Computed properties of Nb3MoCo3 (P6mm)

This crystal was modelled from Mo4Co3 (P6/mmm) by replacing 75% of the Mo by Nb in an ordered pattern.

We optimised the atoms and lattice with plane-wave r2SCAN in our DFT code, keeping the symmetry. We then ran RPA@r2SCAN (VASP) on the result. For comparison we relaxed it with the hybrid HSE06 (our DFT code) and PBEsol (our DFT code).

Computing times, on virtual CPUs of a shared AMD EPYC server
Method | k-points | One run
r2SCAN (our DFT code) | 10×10×8 | 82 s on 1 CPU
PBEsol (our DFT code) | 10×10×8 | 54 s on 1 CPU
HSE06 (our DFT code) | 8×8×7 | 2.5 min on 6 CPUs
RPA@r2SCAN (VASP) | n/a | not given
One run is the wall time to compute the 7-atom cell from scratch, at fixed geometry with those k-points, plus any analysis of its bands, orbitals and charges, which differs between methods. The RPA's time for a cell covers about twenty starts of its program, on the primitive cell and several k-meshes, which count as one run.

The properties listed below are for a state with no moment on Co. The RPA's numerical error is about 5 meV per atom in a crystal with a clear gap and 15 in one without, or at times three times that, so it doesn't resolve smaller differences. Its formation energies count from magnetic elements whose own energies can be 0.1 to 0.2 eV per atom off. HSE06 tends to make a metal's bands too wide and its moments too large, so a GGA is often nearer to measurement. The density of states is a broadened average over interpolated bands, and can be 20% or more from the value at the Fermi level itself.

{"space_group": "P6mm (No. 183)", "abc_angstrom": [4.862, 4.862, 4.811], "angles": [90, 90, 120], "sites": [["Co", "3c", 0, 0.5, 0.5019], ["Nb", "2b", 0.3333, 0.6667, 0.9946], ["Nb", "1a", 0, 0, 0.2511], ["Mo", "1a", 0, 0, 0.7541]]}

At 0 K, PBEsol finds no imaginary vibration at the zone centre. In RPA@r2SCAN (VASP), at the r2SCAN geometry, this crystal's energy of mixing from Mo4Co3 and Nb4Co3 in the P6/mmm structure is −41.6 meV/atom.

Property | r2SCAN | HSE06 | PBEsol | RPA@r2SCAN
Formation energy (eV/atom) | −0.044 | 0.196 | −0.169 | −0.116
Volume per atom (Å³) | 14.07 | 13.93 | 13.82 | n/a
Bulk modulus (GPa) | 234 | n/a | 241 | n/a
Density of states within 0.4 eV of E_F (states/eV per atom) | 0.92 | 0.63 | 1.01 | n/a
Shear modulus (GPa) | 127 | n/a | 127 | n/a
Debye temperature from elasticity (K) | 507 | n/a | 506 | n/a

It has no band gap in r2SCAN, and the states at the Fermi level are mainly Co d and Nb d. It has none in HSE06 either.